Relaxed structures: MgTiCu4In2

In MgTiCu4In2, one Cu atom in 16 was replaced by Pd or Pt. All runs used one cell of 32 atoms, in which the atoms and the lattice relaxed.

MgTiCu4In2 (P4/mmm), relaxed in HSE06:
{"group": "P4/mmm", "cell": {"a": 4.461, "c": 6.249}, "sites": [["Cu", "4i", 0, 0.5, 0.2615], ["In", "1b", 0, 0, 0.5], ["In", "1c", 0.5, 0.5, 0], ["Mg", "1a", 0, 0, 0], ["Ti", "1d", 0.5, 0.5, 0.5]]}

Pd substituting for Cu in MgTiCu4In2 (P4/mmm), 1 in 16, relaxed in r2SCAN:
32
Lattice="-4.4505 4.4452 6.2103 4.4505 4.4452 6.2103 4.4505 4.4452 -6.2103" pbc="T T T"
Cu 4.451 6.668 -1.655
Cu 2.226 4.449 -1.633
Mg 0 0.011 0.007
Mg 0 4.435 0.007
Mg 4.451 4.453 0.002
In 2.227 6.668 -0.002
In 6.674 6.668 -0.002
Mg 4.451 8.883 0.002
Pd 0 2.223 1.632
Cu 2.226 4.439 1.63
Cu 0 6.668 1.614
Cu 4.451 6.668 1.625
Cu 2.226 8.896 1.63
Cu 6.675 8.896 1.63
In 0 4.484 3.122
In 4.451 4.453 3.11
Ti 2.232 6.668 3.098
Ti 6.669 6.668 3.098
In 0 8.852 3.122
In 4.451 8.883 3.11
Ti 2.249 11.113 3.109
Ti 6.652 11.113 3.109
Cu -2.225 4.441 4.578
Cu 2.225 4.441 4.578
Cu 0 6.668 4.597
Cu 4.451 6.668 4.597
Cu 2.225 8.894 4.578
Cu 4.451 11.113 4.595
In -2.196 6.668 6.188
In 2.196 6.668 6.188
Cu 0 6.668 7.839
Cu 2.224 8.885 7.84

Pd substituting for Cu in MgTiCu4In2 (P4/mmm), 1 in 16, relaxed in PBEsol:
32
Lattice="-4.4279 4.4227 6.1772 4.4279 4.4227 6.1772 4.4279 4.4227 -6.1772" pbc="T T T"
Cu 4.428 6.634 -1.654
Cu 2.215 4.427 -1.623
Mg 0 0.012 0.006
Mg 0 4.41 0.006
Mg 4.428 4.433 0.002
In 2.22 6.634 -0.001
In 6.636 6.634 -0.001
Mg 4.428 8.835 0.002
Pd 0 2.211 1.63
Cu 2.214 4.415 1.62
Cu 0 6.634 1.596
Cu 4.428 6.634 1.621
Cu 2.214 8.853 1.62
Cu 6.642 8.853 1.62
In 4.428 4.426 3.093
In 0 4.467 3.105
Ti 2.219 6.634 3.081
Ti 6.637 6.634 3.081
In 0 8.801 3.105
In 4.428 8.842 3.093
Ti 2.242 11.057 3.093
Ti 6.614 11.057 3.093
Cu -2.213 4.419 4.554
Cu 2.213 4.419 4.554
Cu 0 6.634 4.582
Cu 4.428 6.634 4.569
Cu 2.213 8.849 4.554
Cu 4.428 11.057 4.58
In -2.188 6.634 6.155
In 2.188 6.634 6.155
Cu 0 6.634 7.788
Cu 2.214 8.837 7.797

Pd substituting for Cu in MgTiCu4In2 (P4/mmm), 1 in 16, relaxed in HSE06:
32
Lattice="-4.4853 4.4813 6.2196 4.4853 4.4813 6.2196 4.4853 4.4813 -6.2196" pbc="T T T"
Cu 4.485 6.722 -1.666
Cu 2.244 4.481 -1.638
Mg 0 0.027 0.016
Mg 0 4.454 0.016
Mg 4.485 4.488 0.001
In 2.245 6.722 -0.013
In 6.726 6.722 -0.013
Mg 4.485 8.956 0.001
Cu 2.247 4.483 1.632
Cu 0 6.722 1.6
Cu 4.485 6.722 1.621
Cu 2.247 8.961 1.632
Cu 6.724 8.961 1.632
Pd 0 2.241 1.669
In 0 4.531 3.122
In 4.485 4.494 3.116
Ti 2.246 6.722 3.104
Ti 6.725 6.722 3.104
In 0 8.912 3.122
In 4.485 8.95 3.116
Cu -2.242 4.481 4.582
Cu 2.242 4.481 4.582
Cu 0 6.722 4.617
Cu 4.485 6.722 4.605
Cu 2.242 8.962 4.582
Cu 4.485 11.203 4.594
In -2.223 6.722 6.208
In 2.223 6.722 6.208
Cu 0 6.722 7.856
Cu 2.239 8.964 7.852
Ti -2.226 6.722 9.326
Ti 2.226 6.722 9.326

Pt substituting for Cu in MgTiCu4In2 (P4/mmm), 1 in 16, relaxed in r2SCAN:
32
Lattice="-4.4477 4.45 6.2213 4.4477 4.45 6.2213 4.4477 4.45 -6.2213" pbc="T T T"
Cu 4.448 6.675 -1.664
Cu 2.224 4.456 -1.637
Mg 0 0.035 0.013
Mg 0 4.415 0.013
Mg 4.448 4.469 0.006
In 2.23 6.675 -0.011
In 6.666 6.675 -0.011
Mg 4.448 8.881 0.006
Cu 2.23 4.458 1.63
Cu 0 6.675 1.573
Cu 4.448 6.675 1.639
Cu 2.23 8.892 1.63
Cu 6.666 8.892 1.63
Pt 0 2.225 1.701
In 0 4.536 3.139
Ti 2.226 6.675 3.101
Ti 6.669 6.675 3.101
In 0 8.814 3.139
In 4.448 8.905 3.116
Cu -2.224 4.444 4.584
Cu 2.224 4.444 4.584
Cu 4.448 6.675 4.573
Cu 2.224 8.906 4.584
Cu 4.448 11.125 4.615
Cu 0 6.675 4.656
In -2.208 6.675 6.196
In 2.208 6.675 6.196
Cu 0 6.675 7.832
Cu 2.218 8.908 7.851
Ti -2.207 6.675 9.32
Ti 2.207 6.675 9.32
In 0 8.895 9.337

Pt substituting for Cu in MgTiCu4In2 (P4/mmm), 1 in 16, relaxed in PBEsol:
32
Lattice="-4.4257 4.4272 6.1852 4.4257 4.4272 6.1852 4.4257 4.4272 -6.1852" pbc="T T T"
Cu 4.426 6.641 -1.662
Cu 2.212 4.434 -1.627
Mg 0 0.032 0.009
Mg 0 4.395 0.009
Mg 4.426 4.449 0.007
In 2.223 6.641 -0.009
In 6.629 6.641 -0.009
Mg 4.426 8.833 0.007
Cu 2.215 4.43 1.62
Cu 0 6.641 1.558
Cu 4.426 6.641 1.633
Cu 2.215 8.852 1.62
Cu 6.637 8.852 1.62
Pt 0 2.214 1.69
In 0 4.516 3.122
Ti 2.215 6.641 3.083
Ti 6.636 6.641 3.083
In 0 8.765 3.122
In 4.426 8.862 3.097
Cu 4.426 6.641 4.547
Cu -2.213 4.421 4.559
Cu 2.213 4.421 4.559
Cu 0 6.641 4.636
Cu 2.213 8.861 4.559
Cu 4.426 11.068 4.596
In -2.198 6.641 6.158
In 2.198 6.641 6.158
Cu 0 6.641 7.781
Cu 2.211 8.857 7.805
Ti -2.192 6.641 9.268
Ti 2.192 6.641 9.268
In 0 8.847 9.282

Pt substituting for Cu in MgTiCu4In2 (P4/mmm), 1 in 16, relaxed in HSE06:
32
Lattice="-4.4808 4.4885 6.2247 4.4808 4.4885 6.2247 4.4808 4.4885 -6.2247" pbc="T T T"
Cu 4.481 6.733 -1.666
Cu 2.243 4.488 -1.639
Mg 0 0.046 0.021
Mg 0 4.443 0.021
Mg 4.481 4.503 0.005
In 2.242 6.733 -0.025
In 6.72 6.733 -0.025
Mg 4.481 8.963 0.005
Cu 2.25 4.504 1.63
Cu 0 6.733 1.566
Cu 4.481 6.733 1.623
Cu 2.25 8.961 1.63
Cu 6.712 8.961 1.63
Pt 0 2.244 1.728
In 4.481 4.499 3.121
In 0 4.58 3.133
Ti 2.242 6.733 3.106
Ti 6.72 6.733 3.106
In 0 8.885 3.133
In 4.481 8.966 3.121
Cu -2.238 4.489 4.585
Cu 2.238 4.489 4.585
Cu 4.481 6.733 4.595
Cu 2.238 8.977 4.585
Cu 4.481 11.221 4.593
Cu 0 6.733 4.66
In -2.231 6.733 6.214
In 2.231 6.733 6.214
Cu 0 6.733 7.859
Cu 2.231 8.993 7.854
Ti -2.239 6.733 9.314
Ti 2.239 6.733 9.314
